Tetragonal V4NbC5 from first principles

V4NbC5 was modelled from Ta4NbC5 (I4/mmm; itself made from TaC by substitution) by replacing Ta by V.

Method
PBE: plane-wave DFT (VASP), gave the structure
PET-OMat-S: machine-learned potential, relaxed for itself

Computing times, on virtual CPUs of a shared server
Method | k-points | One run
PBE (VASP) | 10×10×10 | 3.5 min on 4 CPUs
PET-OMat-S | n/a | under 1 s on 1 CPU
One run is the wall time to compute the 10-atom cell from scratch, at fixed geometry with those k-points, plus any analysis of its bands, orbitals and charges, which differs between methods.

The density of states is a broadened average over interpolated bands, and can be 20% or more from the value at the Fermi level itself. The formation energy's elemental references include diamond-cubic C.

Structure
The crystal is tetragonal (I4/mmm). Its primitive cell in extended XYZ format, in Å:
10
Lattice="0 -2.1248 -2.1248 0 -2.1248 2.1248 -10.5602 0 -2.1248" pbc="T T T"
C -6.316 -2.125 -2.125
C -8.359 -2.125 0
C 0 -2.125 0
C -2.202 -2.125 -2.125
C -4.244 -2.125 0
Nb 0 0 0
V -4.258 -2.125 -2.125
V -6.302 -2.125 0
V -8.349 -2.125 -2.125
V -2.211 -2.125 0

Properties
Property | Method and value
Formation energy (eV/atom) | PBE gives −0.474, PET-OMat-S gives −0.434
Volume per atom (Å³) | PBE gives 9.54, PET-OMat-S gives 9.59
Bulk modulus (GPa) | PET-OMat-S gives 274
Density of states at E_F (states/eV per atom) | PBE gives 0.56

It has no band gap in PBE, and the states at the Fermi level are mainly V d.

Stability
At 0 K, PET-OMat-S finds no imaginary vibration in a supercell of 40 atoms.